Relaxed structures: BaBi4O6Br2

One point defect at a time was put into BaBi4O6Br2: O vacancy (next to 4 Bi); Bi vacancy (site 2 of 2); O interstitial. The perfect cell has 26 atoms. Its lattice was held, and the atoms relaxed.

A neutral O vacancy (next to 4 Bi) in BaBi4O6Br2 (I4/mmm), 26-atom cell, relaxed in r2SCAN+D3(BJ):
25
Lattice="-3.9646 3.9646 0 3.9646 3.9646 0 1.9823 1.9823 -16.2386" pbc="T T T"
O 2.02 4.001 -14.401
O 0.039 5.98 -14.405
O 4.003 5.983 -14.403
O 2.022 7.965 -14.408
Bi 0.037 4 -13.488
Bi 0.039 7.963 -13.478
Br 1.999 2.029 -10.915
Br 2.001 5.938 -10.901
Bi -0.255 3.944 -9.426
Bi 3.69 3.966 -9.224
O 0.11 2.098 -8.12
O -0.119 5.835 -8.12
O 1.893 7.845 -8.12
Bi 1.975 5.681 -7.017
Bi -2.01 5.698 -6.814
Br 0.038 3.986 -5.325
Br 3.947 3.987 -5.341
Bi 2.017 2.021 -2.758
Bi 2.016 5.988 -2.767
O 0.036 2.022 -1.843
O -1.948 4.006 -1.838
O 2.018 4.004 -1.846
O 0.033 5.987 -1.841
Ba 0.036 0.039 -0.003
Ba 0.037 4.002 -0.004

A neutral O vacancy (next to 4 Bi) in BaBi4O6Br2 (I4/mmm), 26-atom cell, relaxed in rVV10:
25
Lattice="-4.0436 4.0436 0 4.0436 4.0436 0 2.0218 2.0218 -16.2779" pbc="T T T"
O 2.059 4.081 -14.443
O 0.039 6.101 -14.445
O 4.081 6.102 -14.445
O 2.061 8.124 -14.449
Bi 0.036 4.08 -13.506
Bi 0.039 8.123 -13.494
Br 2.03 2.081 -10.997
Br 2.033 6.036 -10.989
Bi -0.245 4.024 -9.466
Bi 3.78 4.043 -9.259
O 0.111 2.14 -8.141
O -0.12 5.95 -8.141
O 1.924 7.997 -8.141
Bi 2.014 5.81 -7.023
Bi -2.049 5.83 -6.816
Br 0.056 4.057 -5.285
Br 4.01 4.061 -5.293
Bi 2.056 2.059 -2.778
Bi 2.056 6.106 -2.79
O 0.035 2.061 -1.838
O -1.987 4.084 -1.835
O 2.057 4.082 -1.841
O 0.033 6.106 -1.839
Ba 0.036 0.039 -0.003
Ba 0.037 4.081 -0.003

A neutral Bi vacancy (site 2 of 2) in BaBi4O6Br2 (I4/mmm), 26-atom cell, relaxed in r2SCAN+D3(BJ):
25
Lattice="-3.9646 3.9646 0 3.9646 3.9646 0 1.9823 1.9823 -16.2386" pbc="T T T"
Ba 1.982 1.982 -16.11
Ba 1.982 5.947 -15.924
O 1.987 3.922 -14.354
O 4.007 5.942 -14.354
O -0.042 5.952 -14.354
O 1.977 7.972 -14.354
Bi 0 3.965 -13.389
Bi 3.965 3.965 -13.376
Br 1.982 1.982 -10.996
Br 1.982 5.947 -11.009
Bi 0 3.965 -9.384
Bi 3.965 3.965 -9.385
O 1.986 3.96 -8.18
O 3.969 5.943 -8.18
O -0.005 5.951 -8.18
O 1.979 7.934 -8.18
Bi 1.982 1.982 -6.968
Bi 1.982 5.947 -7.029
Br 0 3.965 -5.33
Br 3.965 3.965 -5.271
Bi 1.982 5.947 -3.204
O -0.464 2.415 -1.764
O -1.549 3.501 -1.764
O 1.549 4.428 -1.764
O 0.464 5.514 -1.764

A neutral Bi vacancy (site 2 of 2) in BaBi4O6Br2 (I4/mmm), 26-atom cell, relaxed in rVV10:
25
Lattice="-4.0436 4.0436 0 4.0436 4.0436 0 2.0218 2.0218 -16.2779" pbc="T T T"
O 2.025 4.043 -14.461
O 0 6.069 -14.461
O 4.044 6.062 -14.461
O 2.018 8.087 -14.461
Bi 0 4.044 -13.511
Bi 4.044 4.044 -13.5
Br 2.022 2.022 -10.967
Br 2.022 6.065 -10.961
Bi 0 4.044 -9.313
Bi 4.044 4.044 -9.313
O 0.006 2.022 -8.099
O -2.022 4.049 -8.099
O 2.022 4.038 -8.099
O -0.006 6.065 -8.099
Bi 2.022 2.022 -6.826
Bi 2.022 6.065 -6.82
Br 0 4.044 -5.294
Br 4.044 4.044 -5.294
Bi 2.022 6.065 -3.006
O -0.203 2.023 -1.843
O -2.021 3.84 -1.843
O 2.021 4.247 -1.843
O 0.203 6.064 -1.843
Ba 0 4.044 -0.07
Ba 4.044 4.044 -0.072

A neutral O interstitial in BaBi4O6Br2 (I4/mmm), 26-atom cell, relaxed in r2SCAN+D3(BJ):
27
Lattice="-3.9646 3.9646 0 3.9646 3.9646 0 1.9823 1.9823 -16.2386" pbc="T T T"
Ba -1.878 5.871 -16.056
Ba 2.091 5.918 -16.105
O 2.148 3.918 -14.278
O 0.114 5.933 -14.298
O 4.072 5.865 -14.283
O 2.076 7.875 -14.295
Bi 0.134 3.918 -13.45
Bi 0.126 7.88 -13.335
Br -1.803 5.924 -11.021
Br 2.164 5.926 -11.021
Bi 0.202 3.949 -9.517
Bi 0.205 7.92 -9.531
O 0.203 1.965 -8.298
O -1.786 3.953 -8.3
O 2.186 3.955 -8.298
O 0.205 5.939 -8.301
Bi -1.779 5.93 -7.095
Bi 2.177 5.928 -7.089
Br 0.239 3.972 -5.587
Br 0.208 7.922 -5.506
Bi -1.62 5.74 -3.158
O 0.415 2.945 -2.626
Bi 2.031 6.068 -2.387
O 1.698 3.5 -2.033
O -2.298 4.234 -1.971
O -0.014 5.909 -1.861
O -1.604 1.888 -0.417

A neutral O interstitial in BaBi4O6Br2 (I4/mmm), 26-atom cell, relaxed in rVV10:
27
Lattice="-4.0436 4.0436 0 4.0436 4.0436 0 2.0218 2.0218 -16.2779" pbc="T T T"
Ba 2.136 6.022 -16.155
Ba -1.909 5.981 -16.099
O 0.121 6.044 -14.351
O 2.119 8.019 -14.353
O 2.2 3.99 -14.323
O 4.156 5.968 -14.333
Bi 0.14 3.986 -13.489
Bi 0.136 8.026 -13.363
Br -1.847 6.045 -11.082
Br 2.203 6.05 -11.082
Bi 0.199 8.092 -9.554
Bi 0.195 4.04 -9.54
O 0.196 2.016 -8.304
O -1.832 4.044 -8.307
O 2.222 4.047 -8.306
O 0.2 6.072 -8.311
Bi -1.821 6.062 -7.087
Bi 2.209 6.058 -7.074
Br 0.236 4.077 -5.558
Br 0.195 8.09 -5.452
Bi -1.638 5.838 -3.172
O 0.411 2.976 -2.692
Bi 2.083 6.18 -2.411
O 1.71 3.579 -2.074
O -2.303 4.312 -1.935
O -0.004 6.044 -1.85
O -1.604 1.888 -0.414
